YScAs (P4/nmm)

This crystal was modelled from YZrAs (P4/nmm) by replacing Zr by Sc.

How was it computed?
The DFT code relaxed the cell in r2SCAN, with the DFT code's soft PAW datasets, plane waves to 500 eV, Gaussian smearing of 0.1 eV. A copy was also relaxed with PBEsol.

Computing times, on virtual CPUs of a shared AMD EPYC server
Method | k-points | One run
r2SCAN | 9×9×5 | 32 s on 1 CPU
PBEsol | 9×9×5 | 29 s on 1 CPU
One run is the wall time to compute the 6-atom cell from scratch, at fixed geometry with those k-points, plus any analysis of its bands, orbitals and charges, which differs between methods.

The plasma energy is the unscreened one, from the bands' slopes on the Fermi surface, which was sampled on a fine grid of its own, and not on the k-mesh. It is not the plasmon's energy, which is shifted by transitions between bands. Among metals that have been measured, Drude fits to optical data mostly come within 10% of such values for simple and noble metals. They are up to about 40% lower for transition metals and their compounds, and lower still for strongly correlated ones. The mean over directions is a root mean square, and can be far from the value in any one direction: here the values in the basal plane and along c differ by a factor of up to 2.8. The resistivity is only the part that phonons cause in a perfect, ordered crystal, by the Boltzmann equation with harmonic phonons and no thermal expansion. In tests, half of 74 compounds measured 1.1 to 2 times r2SCAN's value, or 1.2 to 2.1 times PBEsol's, in part from their defects. A quarter measured more, carbides often several times as much, and a few about a third less than was computed. The mean over directions is the inverse of the mean conductivity, and is near a polycrystal's value.

Where are the atoms?
The crystal is tetragonal (P4/nmm). Its primitive cell in POSCAR format:
YScAs
1.0
4.1212 0 0
0 4.1212 0
0 0 7.8468
As Y Sc
2 2 2
Direct
0.5 0 0.7369
0 0.5 0.2631
0.5 0 0.3533
0 0.5 0.6467
0 0 0
0.5 0.5 0

What does the calculation predict?
Property | Method and value
Formation energy (eV/atom) | r2SCAN gives −1.208, PBEsol gives −1.106
Volume per atom (Å³) | r2SCAN gives 22.21, PBEsol gives 21.50
Resistivity from phonons at 300 K (mean over directions), in μΩ cm | r2SCAN gives 46.1, PBEsol gives 40.7
Drude plasma energy (mean over directions), in eV | r2SCAN gives 2.94, PBEsol gives 2.97

It has no band gap in r2SCAN, and the states at the Fermi level are mainly Sc d and Y d.

What is known of its stability?
At 0 K, r2SCAN finds no imaginary vibration in a supercell of 108 atoms.